Relaxed structures: AlTaO4

One point defect at a time was put into AlTaO4: Al vacancy; Ta-on-Al antisite; H interstitial. The perfect cell has 48 atoms. Its lattice was held, and the atoms relaxed.

A neutral Al vacancy in AlTaO4 (Pbcn), 48-atom cell, spin-polarized, relaxed in r2SCAN:
47
Lattice="-4.4726 0 -4.7587 4.4726 0 -4.7587 0 -11.2866 0" pbc="T T T"
Ta 0 -9.443 -8.328
Al 0 -6.373 -8.328
O -1.215 -10.638 -7.492
O -1.008 -7.729 -7.514
O -1.043 -5.001 -7.501
O -1.288 -2.135 -7.477
O 1.19 -9.044 -6.855
O 1.08 -0.775 -6.907
O 1.035 -6.287 -6.765
O 1.002 -3.534 -6.772
Al 0.019 -4.922 -5.96
Al -2.236 -10.542 -5.948
Ta 2.236 -7.694 -5.948
Ta -2.236 -7.52 -5.948
Ta 0.029 -1.877 -5.912
O -1.233 -9.141 -5.157
O -1.043 -6.277 -5.116
O 3.438 -6.287 -5.132
O -1.005 -3.563 -5.138
O 3.47 -3.534 -5.125
O -1.215 -0.649 -5.125
O 3.282 -9.044 -5.042
O 3.393 -0.775 -4.99
O -3.257 -10.638 -4.405
O -3.464 -7.729 -4.383
O 1.005 -7.719 -4.373
O -3.43 -5.001 -4.396
O 1.041 -4.989 -4.399
O -3.184 -2.135 -4.419
O 1.231 -2.114 -4.366
O 1.09 -10.689 -4.274
Ta 0 -9.308 -3.569
Al 0 -6.346 -3.569
Ta -2.239 -3.76 -3.585
Ta 2.239 -3.76 -3.554
Al 2.241 -0.707 -3.603
Al -2.241 -0.707 -3.535
O -1.09 -10.689 -2.864
O -1.005 -7.719 -2.765
O -1.231 -2.114 -2.772
O -1.041 -4.989 -2.739
O 1.233 -9.141 -1.981
O 1.043 -6.277 -2.022
O 1.005 -3.563 -2
O 1.215 -0.649 -2.013
Al -0.019 -4.922 -1.178
Ta -0.029 -1.877 -1.226

A neutral Al vacancy in AlTaO4 (Pbcn), 48-atom cell, spin-polarized, relaxed in PBEsol:
47
Lattice="-4.4718 0 -4.7633 4.4718 0 -4.7633 0 -11.2909 0" pbc="T T T"
Ta 0 -9.442 -8.336
Al 0 -6.379 -8.336
O -1.202 -10.643 -7.491
O -1.005 -7.744 -7.515
O -1.045 -5.003 -7.508
O -1.293 -2.141 -7.483
O 1.194 -9.04 -6.867
O 1.067 -0.784 -6.913
O 1.044 -6.286 -6.774
O 1.001 -3.534 -6.778
Al -2.236 -10.55 -5.954
Ta 2.236 -7.671 -5.954
Ta -2.236 -7.534 -5.954
Al 0.018 -4.925 -5.963
Ta 0.009 -1.885 -5.921
O -1.233 -9.144 -5.16
O -1.045 -6.286 -5.123
O 3.427 -6.286 -5.134
O -1.005 -3.564 -5.141
O 3.471 -3.534 -5.13
O -1.21 -0.641 -5.121
O 3.278 -9.04 -5.041
O 3.405 -0.784 -4.995
O -3.269 -10.643 -4.417
O -3.467 -7.744 -4.394
O 1 -7.731 -4.387
O -3.427 -5.003 -4.4
O 1.042 -4.99 -4.399
O -3.179 -2.141 -4.425
O 1.229 -2.118 -4.379
O 1.143 -10.656 -4.299
Ta 0 -9.364 -3.572
Al 0 -6.363 -3.572
Ta -2.247 -3.749 -3.583
Ta 2.247 -3.749 -3.562
Al 2.237 -0.696 -3.621
Al -2.237 -0.696 -3.524
O -1.143 -10.656 -2.846
O -1 -7.731 -2.758
O -1.229 -2.118 -2.766
O -1.042 -4.99 -2.746
O 1.233 -9.144 -1.985
O 1.045 -6.286 -2.022
O 1.005 -3.564 -2.004
O 1.21 -0.641 -2.024
Al -0.018 -4.925 -1.182
Ta -0.009 -1.885 -1.224

A neutral Ta-on-Al antisite in AlTaO4 (Pbcn), 48-atom cell, relaxed in r2SCAN:
48
Lattice="-4.4726 0 -4.7587 4.4726 0 -4.7587 0 -11.2866 0" pbc="T T T"
Ta 0 -9.458 -8.328
Al 0 -6.421 -8.328
O -1.22 -10.674 -7.495
O -1.06 -7.768 -7.525
O -1.047 -5 -7.493
O -1.232 -2.155 -7.509
O 1.057 -8.983 -6.799
O 1.038 -6.235 -6.795
O 1.022 -3.526 -6.756
O 1.155 -0.679 -6.814
Al 0.025 -4.931 -5.968
Al -2.236 -10.563 -5.948
Ta 2.236 -10.395 -5.948
Ta 2.236 -7.553 -5.948
Ta -2.236 -7.523 -5.948
Ta -0.008 -1.948 -5.921
O -1.206 -9.195 -5.146
O 3.416 -8.983 -5.098
O -1.034 -6.291 -5.119
O 3.435 -6.235 -5.102
O -1.001 -3.55 -5.143
O 3.45 -3.526 -5.141
O -1.187 -0.66 -5.134
O 3.317 -0.679 -5.082
O -3.253 -10.674 -4.402
O -3.412 -7.768 -4.372
O 1.012 -7.745 -4.359
O -3.425 -5 -4.404
O 1.036 -4.997 -4.396
O -3.241 -2.155 -4.388
O 1.23 -2.112 -4.364
O 1.18 -10.658 -4.334
Ta 0 -9.272 -3.569
Al 0 -6.326 -3.569
Ta -2.253 -3.778 -3.568
Ta 2.253 -3.778 -3.57
Al -2.253 -0.797 -3.615
Al 2.253 -0.797 -3.523
O -1.18 -10.658 -2.804
O -1.012 -7.745 -2.779
O -1.23 -2.112 -2.774
O -1.036 -4.997 -2.742
O 1.206 -9.195 -1.992
O 1.034 -6.291 -2.019
O 1.001 -3.55 -1.995
O 1.187 -0.66 -2.004
Al -0.025 -4.931 -1.17
Ta 0.008 -1.948 -1.217

A neutral Ta-on-Al antisite in AlTaO4 (Pbcn), 48-atom cell, relaxed in PBEsol:
48
Lattice="-4.4718 0 -4.7633 4.4718 0 -4.7633 0 -11.2909 0" pbc="T T T"
Ta 0 -9.453 -8.336
Al 0 -6.421 -8.336
O -1.214 -10.675 -7.501
O -1.057 -7.778 -7.531
O -1.048 -5.003 -7.501
O -1.227 -2.161 -7.514
O 1.067 -8.989 -6.794
O 1.045 -6.237 -6.8
O 1.024 -3.522 -6.763
O 1.158 -0.681 -6.813
Al -2.236 -10.565 -5.954
Ta 2.236 -10.416 -5.954
Ta -2.236 -7.533 -5.954
Ta 2.236 -7.547 -5.954
Al 0.021 -4.929 -5.972
Ta -0.01 -1.954 -5.921
O -1.204 -9.192 -5.15
O 3.404 -8.989 -5.114
O -1.036 -6.296 -5.126
O 3.427 -6.237 -5.108
O -1.005 -3.547 -5.145
O 3.448 -3.522 -5.146
O -1.185 -0.658 -5.14
O 3.314 -0.681 -5.095
O -3.257 -10.675 -4.407
O -3.415 -7.778 -4.377
O 1.017 -7.747 -4.366
O -3.424 -5.003 -4.407
O 1.037 -4.995 -4.4
O -3.245 -2.161 -4.395
O 1.23 -2.118 -4.367
O 1.181 -10.666 -4.336
Ta 0 -9.276 -3.572
Al 0 -6.33 -3.572
Ta -2.254 -3.774 -3.568
Ta 2.254 -3.774 -3.577
Al -2.256 -0.797 -3.62
Al 2.256 -0.797 -3.525
O -1.181 -10.666 -2.809
O -1.017 -7.747 -2.779
O -1.23 -2.118 -2.778
O -1.037 -4.995 -2.745
O 1.204 -9.192 -1.995
O 1.036 -6.296 -2.019
O 1.005 -3.547 -2
O 1.185 -0.658 -2.005
Al -0.021 -4.929 -1.173
Ta 0.01 -1.954 -1.224

A neutral H interstitial in AlTaO4 (Pbcn), 48-atom cell, relaxed in r2SCAN:
49
Lattice="-4.4726 0 -4.7587 4.4726 0 -4.7587 0 -11.2866 0" pbc="T T T"
Ta 0.016 -9.396 -8.265
Al 0.038 -6.363 -8.278
O -1.2 -10.641 -7.455
O -1.007 -7.744 -7.53
O -1.041 -5.009 -7.463
O -1.22 -2.122 -7.477
O 1.222 -9.148 -6.671
O 1.037 -6.31 -6.703
O 1.007 -3.525 -6.707
O 1.196 -0.634 -6.732
Ta -2.233 -7.538 -5.987
Al -2.241 -10.554 -5.91
Al 2.254 -10.558 -5.912
Al -0.003 -4.904 -5.911
Ta 0.008 -1.899 -5.895
Ta 2.158 -7.543 -5.719
O -1.219 -9.152 -5.109
O 3.245 -9.152 -5.097
O -1.056 -6.29 -5.094
O 3.451 -6.303 -5.071
O -1.01 -3.525 -5.104
O 3.459 -3.526 -5.1
O -1.19 -0.629 -5.075
O 3.29 -0.64 -5.081
O 1.218 -10.675 -4.358
O -3.271 -10.631 -4.355
O -3.431 -4.993 -4.352
O 1.038 -5.002 -4.352
O -3.371 -7.741 -4.274
O -3.25 -2.105 -4.331
O 1.233 -2.114 -4.325
O 0.954 -7.731 -4.224
Ta 0.016 -9.467 -3.567
Al -0.045 -6.304 -3.526
Ta -2.249 -3.722 -3.534
Ta 2.242 -3.74 -3.521
Al 2.265 -0.752 -3.519
Al -2.246 -0.736 -3.531
H -1.995 -7.74 -3.4
O -1.179 -7.71 -2.813
O -1.202 -10.641 -2.699
O -1.06 -4.976 -2.692
O -1.227 -2.103 -2.729
O 1.196 -9.156 -1.962
O 0.977 -6.304 -1.975
O 1.198 -0.638 -1.976
O 1.008 -3.534 -1.946
Ta -0.001 -1.902 -1.161
Al -0.014 -4.902 -1.139

A neutral H interstitial in AlTaO4 (Pbcn), 48-atom cell, relaxed in PBEsol:
49
Lattice="-4.4718 0 -4.7633 4.4718 0 -4.7633 0 -11.2909 0" pbc="T T T"
Ta 0.017 -9.399 -8.269
Al 0.043 -6.362 -8.286
O -1.198 -10.642 -7.464
O -1.004 -7.751 -7.539
O -1.041 -5.01 -7.472
O -1.218 -2.128 -7.483
O 1.218 -9.147 -6.677
O 1.043 -6.316 -6.707
O 1.01 -3.522 -6.714
O 1.193 -0.635 -6.737
Ta -2.228 -7.545 -5.999
Al -2.242 -10.558 -5.916
Al 2.253 -10.563 -5.914
Al -0.001 -4.904 -5.915
Ta 0.007 -1.904 -5.901
Ta 2.162 -7.551 -5.728
O -1.216 -9.15 -5.117
O 3.252 -9.151 -5.101
O -1.058 -6.296 -5.103
O 3.454 -6.31 -5.078
O -1.01 -3.521 -5.107
O 3.458 -3.522 -5.104
O -1.188 -0.63 -5.081
O 3.29 -0.642 -5.086
O 1.214 -10.673 -4.359
O -3.272 -10.631 -4.358
O -3.425 -4.992 -4.356
O 1.04 -5.004 -4.353
O -3.35 -7.748 -4.269
O -3.252 -2.109 -4.335
O 1.231 -2.121 -4.33
O 0.957 -7.739 -4.229
Ta 0.011 -9.461 -3.569
Al -0.05 -6.311 -3.527
Ta -2.247 -3.716 -3.536
Ta 2.241 -3.737 -3.524
Al 2.261 -0.755 -3.522
Al -2.245 -0.737 -3.534
H -2.034 -7.748 -3.424
O -1.191 -7.721 -2.819
O -1.201 -10.641 -2.701
O -1.063 -4.976 -2.693
O -1.224 -2.108 -2.73
O 1.192 -9.154 -1.965
O 0.979 -6.311 -1.975
O 1.195 -0.64 -1.976
O 1.011 -3.53 -1.949
Ta -0.001 -1.908 -1.16
Al -0.011 -4.901 -1.14
